Relaxed structures: Ta5NbN6

Biaxial strain was applied to Ta5NbN6 in the (010) plane. Positive strain is tensile. Indices refer to the conventional cell of the ordered crystal (Cm). On the hexagonal axes of the simpler crystal in which Nb and Ta aren't told apart, (010) is of the type {0001}. The atoms and the rest of the lattice relaxed, so that the only stress is the imposed one.

Ta5NbN6 (Cm), -0.5% biaxial strain in the (010) plane, relaxed in r2SCAN (VASP):
{"group": "Cm", "cell": {"a": 10.377, "b": 5.837, "c": 5.189, "beta": 120.0}, "sites": [["N", "4b", 0.0544, 0.2485, 0.6072], ["N", "4b", 0.2492, 0.2518, 0.3911], ["N", "4b", 0.4464, 0.2512, 0.0016], ["Nb", "2a", 0.4167, 0, 0.6669], ["Ta", "2a", 0.0826, 0.5, 0.3335], ["Ta", "2a", 0.0842, 0, 0.3333], ["Ta", "2a", 0.4165, 0.5, 0.6665], ["Ta", "4b", 0.25, 0.2505, 0.9999]]}

Ta5NbN6 (Cm), -0.5% biaxial strain in the (010) plane, relaxed in PBE (VASP):
{"group": "Cm", "cell": {"a": 10.416, "b": 5.856, "c": 5.209, "beta": 120.0}, "sites": [["N", "4b", 0.0541, 0.2488, 0.607], ["N", "4b", 0.2493, 0.2516, 0.3916], ["N", "4b", 0.4465, 0.2509, 0.0014], ["Nb", "2a", 0.4167, 0, 0.6669], ["Ta", "2a", 0.0826, 0.5, 0.3335], ["Ta", "2a", 0.0842, 0, 0.3333], ["Ta", "2a", 0.4165, 0.5, 0.6665], ["Ta", "4b", 0.25, 0.2505, 0.9999]]}

Ta5NbN6 (Cm), +0.5% biaxial strain in the (010) plane, relaxed in r2SCAN (VASP):
{"group": "Cm", "cell": {"a": 10.481, "b": 5.81, "c": 5.241, "beta": 120.0}, "sites": [["N", "4b", 0.0551, 0.2485, 0.6085], ["N", "4b", 0.2491, 0.2518, 0.3897], ["N", "4b", 0.4458, 0.2512, 0.0018], ["Nb", "2a", 0.4167, 0, 0.6669], ["Ta", "2a", 0.0826, 0.5, 0.3336], ["Ta", "2a", 0.0842, 0, 0.3334], ["Ta", "2a", 0.4165, 0.5, 0.6665], ["Ta", "4b", 0.25, 0.2505, 0.9999]]}

Ta5NbN6 (Cm), +0.5% biaxial strain in the (010) plane, relaxed in PBE (VASP):
{"group": "Cm", "cell": {"a": 10.521, "b": 5.829, "c": 5.261, "beta": 120.0}, "sites": [["N", "4b", 0.0549, 0.2487, 0.6083], ["N", "4b", 0.2493, 0.2516, 0.3901], ["N", "4b", 0.4459, 0.251, 0.0016], ["Nb", "2a", 0.4167, 0, 0.6669], ["Ta", "2a", 0.0826, 0.5, 0.3336], ["Ta", "2a", 0.0842, 0, 0.3334], ["Ta", "2a", 0.4165, 0.5, 0.6665], ["Ta", "4b", 0.25, 0.2505, 0.9999]]}

Ta5NbN6 (Cm), +1% biaxial strain in the (010) plane, relaxed in r2SCAN (VASP):
{"group": "Cm", "cell": {"a": 10.533, "b": 5.797, "c": 5.267, "beta": 120.0}, "sites": [["N", "4b", 0.0554, 0.2484, 0.609], ["N", "4b", 0.2491, 0.2519, 0.389], ["N", "4b", 0.4455, 0.2512, 0.0019], ["Nb", "2a", 0.4167, 0, 0.6669], ["Ta", "2a", 0.0826, 0.5, 0.3336], ["Ta", "2a", 0.0842, 0, 0.3334], ["Ta", "2a", 0.4165, 0.5, 0.6665], ["Ta", "4b", 0.25, 0.2505, 0.9999]]}

Ta5NbN6 (Cm), +1% biaxial strain in the (010) plane, relaxed in PBE (VASP):
{"group": "Cm", "cell": {"a": 10.573, "b": 5.816, "c": 5.287, "beta": 120.0}, "sites": [["N", "4b", 0.0552, 0.2487, 0.6089], ["N", "4b", 0.2492, 0.2516, 0.3894], ["N", "4b", 0.4456, 0.251, 0.0017], ["Nb", "2a", 0.4167, 0, 0.6669], ["Ta", "2a", 0.0826, 0.5, 0.3336], ["Ta", "2a", 0.0842, 0, 0.3333], ["Ta", "2a", 0.4165, 0.5, 0.6665], ["Ta", "4b", 0.25, 0.2504, 0.9999]]}

Ta5NbN6 (Cm), +1% biaxial strain in the (010) plane, other dimensions held, relaxed in r2SCAN (VASP):
{"group": "Cm", "cell": {"a": 10.533, "b": 5.823, "c": 5.267, "beta": 120.0}, "sites": [["N", "4b", 0.0554, 0.2484, 0.6091], ["N", "4b", 0.2491, 0.2519, 0.389], ["N", "4b", 0.4455, 0.2513, 0.002], ["Nb", "2a", 0.4167, 0, 0.6669], ["Ta", "2a", 0.0826, 0.5, 0.3336], ["Ta", "2a", 0.0842, 0, 0.3333], ["Ta", "2a", 0.4165, 0.5, 0.6665], ["Ta", "4b", 0.25, 0.2505, 0.9999]]}

Ta5NbN6 (Cm), +1% biaxial strain in the (010) plane, other dimensions held, relaxed in PBE (VASP):
{"group": "Cm", "cell": {"a": 10.573, "b": 5.842, "c": 5.287, "beta": 120.0}, "sites": [["N", "4b", 0.0552, 0.2486, 0.6089], ["N", "4b", 0.2492, 0.2517, 0.3894], ["N", "4b", 0.4456, 0.251, 0.0017], ["Nb", "2a", 0.4167, 0, 0.6669], ["Ta", "2a", 0.0826, 0.5, 0.3336], ["Ta", "2a", 0.0842, 0, 0.3333], ["Ta", "2a", 0.4165, 0.5, 0.6665], ["Ta", "4b", 0.25, 0.2505, 0.9999]]}
